Relaxed structures: AuInSn

The outermost plane of In on both faces of a (110) film of AuInSn was replaced by Al, Ag or Bi. The film has 12 atoms in its cell. They relaxed, at the in-plane lattice that an earlier step gave it.

A (110) film of AuInSn, about 9 Å thick, relaxed in PBE (VASP):
12
Lattice="6.7371 -0.0216 0 -1.667 4.4582 0 0 0 19.986" pbc="T T F"
Au 2.333 0.872 6.223
Sn -0.02 2.533 6.223
In 3.044 3.679 6.252
Sn 5.01 4.414 8.534
In 3.39 1.267 8.827
Au 0.62 2.773 8.973
Au 1.454 0.544 11.013
In 2.556 3.496 11.159
Sn 5.844 2.185 11.452
In 3.878 1.45 13.734
Sn 0.813 0.304 13.763
Au 1.5 3.101 13.763

A (110) film of AuInSn, about 9 Å thick, with Al for the outermost In, relaxed in PBE (VASP):
12
Lattice="6.7371 -0.0216 0 -1.667 4.4582 0 0 0 20.5399" pbc="T T F"
Sn 0.199 2.615 6.356
Au 2.558 0.956 6.859
Al 2.57 3.502 7.64
Sn 0.075 0.028 8.377
In 3.607 1.349 9.44
Au 0.297 2.652 9.39
Au 1.131 0.423 11.15
In 2.774 3.578 11.1
Sn -0.759 2.257 12.163
Al 3.404 1.273 12.9
Au 1.725 3.186 13.681
Sn 1.033 0.386 14.184

A (110) film of AuInSn, about 9 Å thick, with Ag for the outermost In, relaxed in PBE (VASP):
12
Lattice="6.7371 -0.0216 0 -1.667 4.4582 0 0 0 20.5399" pbc="T T F"
Sn 0.175 2.606 6.389
Au 2.329 0.871 6.606
Ag 2.74 3.565 7.457
Sn 0.094 0.035 8.543
In 3.526 1.318 9.176
Au 0.443 2.706 9.376
Au 1.276 0.477 11.164
In 2.693 3.548 11.364
Sn -0.739 2.264 11.997
Ag 3.573 1.336 13.083
Au 1.496 3.1 13.934
Sn 1.008 0.377 14.151

A (110) film of AuInSn, about 9 Å thick, with Bi for the outermost In, relaxed in PBE (VASP):
12
Lattice="6.7371 -0.0216 0 -1.667 4.4582 0 0 0 20.5399" pbc="T T F"
Au 1.887 0.705 6.617
Bi 2.652 3.532 6.632
Sn -0.364 2.405 6.764
In 3.799 1.42 8.965
Sn 0.139 0.052 9.092
Au 1.195 2.988 9.29
Au 2.029 0.759 11.25
Sn -0.695 2.281 11.448
In 2.965 3.649 11.574
Sn 0.469 0.176 13.776
Bi 3.485 1.303 13.908
Au 1.053 2.935 13.923
